Relaxed structures: PdNiIn3

Films of PdNiIn3 with (11-20) faces were cut to different thicknesses. Each has the bulk's composition, and bare surfaces. The in-plane lattice was held at the bulk's, and all atoms relaxed.

The (11-20) surface of PdNiIn3 (P-3m1), 4.4 Å film, relaxed in r2SCAN:
20
Lattice="10.8713 0 0 0 7.7421 0 0 0 15.2227" pbc="T T F"
In 0 3.871 6.252
In 5.436 3.871 6.262
In 7.269 1.173 6.466
In 2.011 1.292 6.506
In 8.86 6.45 6.506
In 3.602 6.569 6.466
Pd 10.059 1.243 6.595
Pd 0.812 6.499 6.595
Ni 4.691 1.296 6.778
Ni 6.18 6.446 6.778
Ni 6.18 2.575 8.445
Ni 4.691 5.167 8.445
Pd 0.812 2.628 8.628
Pd 10.059 5.114 8.628
In 8.86 2.579 8.717
In 2.011 5.163 8.717
In 3.602 2.698 8.757
In 7.269 5.044 8.757
In 0 0 8.97
In 5.436 0 8.96

The (11-20) surface of PdNiIn3 (P-3m1), 4.4 Å film, relaxed in PBEsol:
20
Lattice="10.8077 0 0 0 7.6996 0 0 0 15.2227" pbc="T T F"
In 0 3.85 6.257
In 5.404 3.85 6.269
In 7.235 1.173 6.47
In 1.998 1.285 6.509
In 8.81 6.415 6.509
In 3.573 6.527 6.47
Pd 10.008 1.234 6.598
Pd 0.8 6.466 6.598
Ni 4.664 1.282 6.778
Ni 6.144 6.418 6.778
Ni 6.144 2.568 8.445
Ni 4.664 5.132 8.445
Pd 0.8 2.616 8.624
Pd 10.008 5.083 8.624
In 8.81 2.565 8.713
In 1.998 5.135 8.713
In 3.573 2.677 8.753
In 7.235 5.022 8.753
In 0 0 8.965
In 5.404 0 8.954

The (11-20) surface of PdNiIn3 (P-3m1), 6.7 Å film, relaxed in r2SCAN:
30
Lattice="10.8713 0 0 0 7.7421 0 0 0 17.4454" pbc="T T F"
In 0 3.871 6.29
In 7.246 1.213 6.424
In 2.004 1.293 6.407
In 5.436 3.871 6.433
In 8.867 6.449 6.407
In 3.625 6.529 6.424
Pd 10.035 1.292 6.549
Pd 0.836 6.45 6.549
Ni 4.673 1.353 6.7
Ni 6.198 6.389 6.7
In 0 0 8.723
In 5.436 0 8.723
In 3.546 2.63 8.723
Ni 6.168 2.609 8.723
In 8.826 2.551 8.723
Pd 0.809 2.653 8.723
Ni 4.703 5.133 8.723
In 7.325 5.112 8.723
Pd 10.062 5.089 8.723
In 2.045 5.191 8.723
Ni 4.673 1.353 10.745
Ni 6.198 6.389 10.745
Pd 10.035 1.292 10.897
Pd 0.836 6.45 10.897
In 7.246 1.213 11.022
In 2.004 1.293 11.038
In 5.436 3.871 11.012
In 8.867 6.449 11.038
In 3.625 6.529 11.022
In 0 3.871 11.155

The (11-20) surface of PdNiIn3 (P-3m1), 6.7 Å film, relaxed in PBEsol:
30
Lattice="10.8077 0 0 0 7.6996 0 0 0 17.4454" pbc="T T F"
In 0 3.85 6.299
In 7.211 1.21 6.438
In 1.989 1.287 6.423
In 5.404 3.85 6.44
In 8.819 6.412 6.423
In 3.597 6.49 6.438
Pd 9.983 1.281 6.553
Pd 0.825 6.419 6.553
Ni 4.644 1.342 6.706
Ni 6.164 6.358 6.706
In 0 0 8.723
In 5.404 0 8.723
In 8.78 2.537 8.723
Pd 0.795 2.637 8.723
In 3.52 2.616 8.723
Ni 6.131 2.595 8.723
Ni 4.676 5.105 8.723
In 7.287 5.084 8.723
Pd 10.013 5.063 8.723
In 2.028 5.163 8.723
Ni 4.644 1.342 10.739
Ni 6.164 6.358 10.739
Pd 9.983 1.281 10.892
Pd 0.825 6.419 10.892
In 7.211 1.21 11.007
In 1.989 1.287 11.023
In 5.404 3.85 11.005
In 8.819 6.412 11.023
In 3.597 6.49 11.007
In 0 3.85 11.146
